Computed properties of Cu3AgPd5 (I-4m2)

This crystal was built from Au3AgIn5 (I-4m2; itself made from AuIn2 by substitution) by replacing Au by Cu, then replacing In by Pd.

Structure relaxed by r2SCAN in the program VASP. Relaxed separately: PBEsol (VASP) and the machine-learned potential PET-OMAD-S.

Computing times, on virtual CPUs of a shared Intel Xeon server
Method | k-points | One run
r2SCAN (VASP) | 8×8×8 | not given
r2SCAN (GPAW) | 8×8×8 | 25 min on 8 CPUs
PBEsol (VASP) | 8×8×8 | not given
PET-OMAD-S | n/a | under 1 s on 1 CPU
One run is the wall time to compute the 9-atom cell from scratch, at fixed geometry with those k-points, plus any analysis of its bands, orbitals and charges, which differs between methods.

In a related crystal, the density of states at E_F still moved on a denser k-mesh. The density of states is a broadened average over interpolated bands, and can be 20% or more from the value at the Fermi level itself.

data_Cu3AgPd5
_symmetry_space_group_name_H-M 'I-4m2'
_symmetry_Int_Tables_number 119
_cell_length_a 4.07
_cell_length_b 4.07
_cell_length_c 17.528
_cell_angle_alpha 90
_cell_angle_beta 90
_cell_angle_gamma 90
loop_
_atom_site_label
_atom_site_fract_x
_atom_site_fract_y
_atom_site_fract_z
Ag1 0 0.5 0.25
Pd1 0 0.5 0.0824
Pd2 0.5 0 0.0832
Pd3 0.5 0 0.25
Cu1 0 0 0.1651
Cu2 0 0 0.5

At 0 K, PET-OMAD-S finds no imaginary vibration in a supercell of 36 atoms. In r2SCAN it is unstable against its elements.

Property | r2SCAN | PBEsol | PET-OMAD-S
Formation energy (eV/atom) | 0.230 | 0.299 | 0.306
Volume per atom (Å³) | 16.13 | 15.73 | 15.77
Bulk modulus (GPa) | n/a | n/a | 136
Density of states at E_F (states/eV per atom) | 1.20 | 1.35 | n/a

It has no band gap in r2SCAN, and the states at the Fermi level are mainly Pd d and Cu d.